Relaxed structures: SnMoS4

In SnMoS4, every S atom was replaced by Se or Te. Each began in the structure of SnMoS4, and the atoms and the lattice relaxed within its symmetry.

SnMoS4 (P3m1), unstable to distortion according to a learned potential, relaxed in r2SCAN+rVV10 (VASP):
{"group": "P3m1", "cell": {"a": 3.47, "c": 11.843}, "sites": [["Mo", "1b", "1/3", "2/3", 0.6263], ["S", "1a", 0, 0, 0.5056], ["S", "1a", 0, 0, 0.9946], ["S", "1b", "1/3", "2/3", 0.253], ["S", "1c", "2/3", "1/3", 0.7466], ["Sn", "1c", "2/3", "1/3", 0.1239]]}

SnMoSe4 (P3m1), unstable to distortion according to a learned potential, relaxed in r2SCAN+rVV10 (VASP):
{"group": "P3m1", "cell": {"a": 3.624, "c": 12.468}, "sites": [["Mo", "1b", "1/3", "2/3", 0.6261], ["Se", "1a", 0, 0, 0.5034], ["Se", "1a", 0, 0, 0.9921], ["Se", "1b", "1/3", "2/3", 0.2558], ["Se", "1c", "2/3", "1/3", 0.7485], ["Sn", "1c", "2/3", "1/3", 0.1241]]}

SnMoTe4 (P3m1), unstable to distortion according to a learned potential, relaxed in r2SCAN+rVV10 (VASP):
{"group": "P3m1", "cell": {"a": 3.856, "c": 13.665}, "sites": [["Mo", "1b", "1/3", "2/3", 0.6266], ["Sn", "1c", "2/3", "1/3", 0.1237], ["Te", "1a", 0, 0, 0.5038], ["Te", "1a", 0, 0, 0.9876], ["Te", "1b", "1/3", "2/3", 0.2594], ["Te", "1c", "2/3", "1/3", 0.7488]]}

SnMoSe4 (P3m1), held on the lattice of SnMoS4, relaxed in r2SCAN+rVV10 (VASP):
{"group": "P3m1", "cell": {"a": 3.47, "c": 11.848}, "sites": [["Mo", "1b", "1/3", "2/3", 0.6263], ["Se", "1a", 0, 0, 0.4926], ["Se", "1a", 0, 0, 0.9823], ["Se", "1b", "1/3", "2/3", 0.2655], ["Se", "1c", "2/3", "1/3", 0.7591], ["Sn", "1c", "2/3", "1/3", 0.1242]]}
